Relaxed structures: ZnMn2Se4

A uniaxial stress strained ZnMn2Se4 along [001]. Positive strain is tensile. Indices refer to the conventional cell of the ordered crystal (Fd-3m). The atoms and the rest of the lattice relaxed, so that the only stress is the imposed one.

ZnMn2Se4 (Fd-3m), spin-polarized, relaxed in PBEsol (Quantum ESPRESSO):
{"group": "Fd-3m", "origin": 2, "cell": {"a": 10.456}, "sites": [["Mn", "16c", 0, 0, 0], ["Se", "32e", 0.0091, 0.0091, 0.2409], ["Zn", "8b", 0.125, 0.125, 0.625]]}

ZnMn2Se4 (Fd-3m), +0.5% uniaxial strain along [001], spin-polarized, relaxed in PBEsol (Quantum ESPRESSO):
{"group": "I4_1/amd", "origin": 2, "cell": {"a": 7.38, "c": 10.508}, "sites": [["Mn", "8c", 0, 0, 0], ["Se", "16h", 0, 0.0174, 0.7596], ["Zn", "4b", 0, 0.25, 0.375]]}

ZnMn2Se4 (Fd-3m), +1% uniaxial strain along [001], spin-polarized, relaxed in PBEsol (Quantum ESPRESSO):
{"group": "I4_1/amd", "origin": 2, "cell": {"a": 7.365, "c": 10.561}, "sites": [["Mn", "8c", 0, 0, 0], ["Se", "16h", 0, 0.0168, 0.7603], ["Zn", "4b", 0, 0.25, 0.375]]}

ZnMn2Se4 (Fd-3m), +1.5% uniaxial strain along [001], spin-polarized, relaxed in PBEsol (Quantum ESPRESSO):
{"group": "I4_1/amd", "origin": 2, "cell": {"a": 7.351, "c": 10.613}, "sites": [["Mn", "8c", 0, 0, 0], ["Se", "16h", 0, 0.0163, 0.7608], ["Zn", "4b", 0, 0.25, 0.375]]}

ZnMn2Se4 (Fd-3m), +1.5% uniaxial strain along [001], other dimensions held, spin-polarized, relaxed in PBEsol (Quantum ESPRESSO):
{"group": "I4_1/amd", "origin": 2, "cell": {"a": 7.393, "c": 10.613}, "sites": [["Mn", "8c", 0, 0, 0], ["Se", "16h", 0, 0.0168, 0.7603], ["Zn", "4b", 0, 0.25, 0.375]]}
